Computed properties of InGa5P3Sb3 (Pm)

This crystal was built from InGa5P3As3 (Pm; itself made from GaAs by substitution) by replacing As by Sb.

The geometry is from PBEsol (VASP, 450 eV cutoff) under symmetry constraints. Single-point runs followed with the hybrid HSE06@PBE (GPAW). Values from the machine-learned potential PET-OMat-S follow a separate relaxation.

Computing times, on virtual CPUs of a shared server
Method | k-points | One run
PBEsol (VASP) | 4×6×3 | not given
MS2 (GPAW) | 4×6×3 | 4.5 min on 6 CPUs
HSE06@PBE (GPAW) | 2×3×2 | 2.3 min on 2 CPUs
PET-OMat-S | n/a | under 1 s on 1 CPU
One run is the wall time to compute the 12-atom cell from scratch, at fixed geometry with those k-points, plus any analysis of its bands, orbitals and charges, which differs between methods.

The formation energy's elemental references include orthorhombic P.

data_InGa5P3Sb3
_symmetry_space_group_name_H-M 'Pm'
_symmetry_Int_Tables_number 6
_cell_length_a 7.162
_cell_length_b 4.137
_cell_length_c 10.094
_cell_angle_alpha 90
_cell_angle_beta 90.05
_cell_angle_gamma 90
loop_
_atom_site_label
_atom_site_fract_x
_atom_site_fract_y
_atom_site_fract_z
P1 0.6526 0 0.4255
P2 0.5101 0.5 0.7443
P3 0.8238 0.5 0.0786
Ga1 0.9778 0 0.0133
Ga2 0.3546 0 0.334
Ga3 0.1913 0.5 0.6805
Ga4 0.6488 0 0.6602
Ga5 0.52 0.5 0.9806
Sb1 0.9951 0 0.7547
Sb2 0.3391 0 0.0748
Sb3 0.177 0.5 0.4212
In1 0.8099 0.5 0.3323

In has 3 P at 2.54 to 2.56 and 1 Sb at 2.78 Å.

At 0 K, PET-OMat-S finds no imaginary vibration in a supercell of 24 atoms.

Property | PBEsol | HSE06@PBE | PET-OMat-S
Band gap (eV) | 0.11 | 0.84 | n/a
Formation energy (eV/atom) | −0.191 | n/a | −0.214
Volume per atom (Å³) | 24.92 | n/a | 26.11
Bulk modulus (GPa) | n/a | n/a | 54

The PBEsol gap is so narrow that the bands may be crossed or inverted. Local-orbital PBE+D3(BJ) in the program CP2K has no result, as its relaxation didn't settle in 14 steps.